Triclinic Al5AsP2Sb2 from first principles

Al5AsP2Sb2 was built from Ga5As3Sb2 (C2; itself made from GaAs by substitution) by replacing Ga by Al, then replacing 66.7% of the As by P in an ordered pattern.

Method
PBE: plane-wave DFT (VASP), gave the structure
HSE06@PBE: hybrid DFT (GPAW), at the PBE geometry
MACE-MPA-0: machine-learned potential, relaxed for itself
WC: plane-wave DFT with the Wu-Cohen GGA (GPAW), at the PBE geometry

Computing times, on virtual CPUs of a shared server
Method | k-points | One run
PBE (VASP) | 5×5×4 | not given
WC (GPAW) | 5×5×4 | 9.1 min on 2 CPUs
HSE06@PBE (GPAW) | 3×3×2 | 3.6 min on 2 CPUs
MACE-MPA-0 | n/a | under 1 s on 1 CPU
One run is the wall time to compute the 10-atom cell from scratch, at fixed geometry with those k-points, plus any analysis of its bands, orbitals and charges, which differs between methods.

The formation energy's elemental references include orthorhombic P.

Structure
The crystal is triclinic (P1). Its primitive cell in fractional coordinates:
a, b, c = 7.118, 7.119, 9.195 Å; α, β, γ = 129.94°, 129.93°, 48.38°
Al 0.2208 0.6238 0.2288
Al 0.9724 0.4034 0.5771
Al 0.8452 0.1599 0.0076
Al 0.5744 0.0355 0.4136
Al 0.3897 0.7751 0.773
P 0.5489 0.4497 0.4972
P 0.155 0.0561 0.3111
As 0.9421 0.8442 0.6881
Sb 0.7514 0.6512 0.1062
Sb 0.3502 0.2511 0.8974

Properties
Property | Method and value
Band gap (eV) | PBE gives 1.24, HSE06@PBE gives 1.82, WC gives 1.14
Formation energy (eV/atom) | PBE gives −0.383, MACE-MPA-0 gives −0.382
Volume per atom (Å³) | PBE gives 24.75, MACE-MPA-0 gives 24.35
Bulk modulus (GPa) | MACE-MPA-0 gives 73
Harmonic-mean hole mass (m_e) | PBE gives 0.29, WC gives 0.28

In PBE the gap is indirect; the valence edge is mainly Sb p and P p.

Stability
At 0 K, MACE-MPA-0 finds no imaginary vibration in a supercell of 40 atoms.